NbTa2Fe3 (P4/mmm)

This crystal was derived from TiTa2Fe3 (P4/mmm) by replacing Ti by Nb.

PBEsol: plane-wave DFT (VASP), gave the structure
HSE06: hybrid DFT (our DFT code), at the PBEsol geometry
r2SCAN: meta-GGA DFT (our DFT code), relaxed for itself

Computing times, on virtual CPUs of a shared AMD EPYC server
Method | k-points | One run
PBEsol (VASP) | 13×13×5 | not given
r2SCAN (our DFT code) | 13×13×5 | 3.1 min on 2 CPUs
mBEEF (VASP) | 13×13×5 | not given
HSE06 (our DFT code) | 11×11×4 | 3 min on 8 CPUs
PBEsol+DMFT (w2dynamics) | 16×16×6 | not given
One run is the wall time to compute the 6-atom cell from scratch, at fixed geometry with those k-points, plus any analysis of its bands, orbitals and charges, which differs between methods. DMFT's k-points and times are for primitive cells, which can have fewer atoms, and one run covers its bands and all the iterations of its loop.

The anisotropy is the energy with the spins across an axis, as a mean over such directions, less that with them along it. Here that axis is the crystal's main axis of symmetry. It is the spin-orbit part alone, with no dipolar or shape energy, for a perfectly ordered crystal at 0 K, from the magnetic force theorem on a finer k-mesh than the one listed (in the first method, 21×21×7). In tests on 17 metals, PBEsol gave the measured sign for 16, but came within a factor of two for only 10. HSE06 tends to make a metal's bands too wide and its moments too large, so a GGA is often nearer to measurement. Bulk NbTa2Fe3 was computed with parallel spins. At its relaxed geometry under PBEsol, the lower of two antiparallel starts ends about 25 meV per magnetic atom higher, and no other order was tried.

data_NbTa2Fe3
_symmetry_space_group_name_H-M 'P4/mmm'
_symmetry_Int_Tables_number 123
_cell_length_a 3.025
_cell_length_b 3.025
_cell_length_c 9.097
_cell_angle_alpha 90
_cell_angle_beta 90
_cell_angle_gamma 90
loop_
_atom_site_label
_atom_site_fract_x
_atom_site_fract_y
_atom_site_fract_z
Nb1 0 0 0
Fe1 0.5 0.5 0.5
Fe2 0.5 0.5 0.1704
Ta1 0 0 0.333

At 0 K, PBEsol finds no imaginary vibration at the zone centre.

Property | Method and value
Formation energy (eV/atom) | PBEsol gives −0.150, r2SCAN gives −0.014
Spin moment per atom (μB) | PBEsol gives 0.44, HSE06 gives 0.53, r2SCAN gives 0.51
Volume per atom (Å³) | PBEsol gives 13.87, r2SCAN gives 14.44
Magnetocrystalline anisotropy (positive for an easy axis), in meV/atom | PBEsol gives 0.000, r2SCAN gives 0.010

It has no band gap in PBEsol. It has none in HSE06 either. Dynamical mean-field theory (PBEsol+DMFT in w2dynamics; U = 6.6 eV and J = 0.82 eV on Fe d; U = 3 eV and J = 0.48 eV on Nb d) describes the paramagnet at 600 K. Such results depend on U and J. The paramagnet is a metal whose quasiparticles are damped, so its mass enhancement is rough. It has a mass enhancement of 2.2 and unscreened d moments of up to 0.9 μB.